Relaxed structures: Au

The outermost plane of Au on both faces of a (311) film of Au was replaced by Al, Ag or Pt. The film has 7 atoms in its cell. They relaxed, at the in-plane lattice that an earlier step gave it.

A (311) film of Au, about 9 Å thick, relaxed in PBEsol (VASP):
7
Lattice="2.8855 0 0 -1.4427 4.785 0 0 0 20.3836" pbc="T T F"
Au 0 2.499 6.647
Au 1.443 0.33 7.615
Au 1.443 3.048 8.992
Au 0 0.87 10.192
Au 0 3.477 11.392
Au 1.443 1.41 12.768
Au 1.443 4.026 13.736

A (311) film of Au, about 9 Å thick, with Al for the outermost Au, relaxed in PBEsol (VASP):
7
Lattice="2.8855 0 0 -1.4427 4.785 0 0 0 20.0892" pbc="T T F"
Au 0 4.406 6.814
Al 0 1.682 7.122
Au 1.443 2.994 8.836
Au 0 0.87 10.045
Au 0 3.531 11.253
Al 0 0.058 12.967
Au 1.443 2.119 13.276

A (311) film of Au, about 9 Å thick, with Ag for the outermost Au, relaxed in PBEsol (VASP):
7
Lattice="2.8855 0 0 -1.4427 4.785 0 0 0 20.0892" pbc="T T F"
Ag 0 2.499 6.488
Au 1.443 0.331 7.486
Au 1.443 3.031 8.83
Au 0 0.87 10.045
Au 0 3.494 11.259
Au 1.443 1.409 12.603
Ag 1.443 4.026 13.601

A (311) film of Au, about 9 Å thick, with Pt for the outermost Au, relaxed in PBEsol (VASP):
7
Lattice="2.8855 0 0 -1.4427 4.785 0 0 0 20.0892" pbc="T T F"
Au 0 3.885 6.609
Pt 0 1.266 7.267
Au 1.443 3.039 8.866
Au 0 0.87 10.045
Au 0 3.486 11.223
Pt 0 0.474 12.822
Au 1.443 2.64 13.48
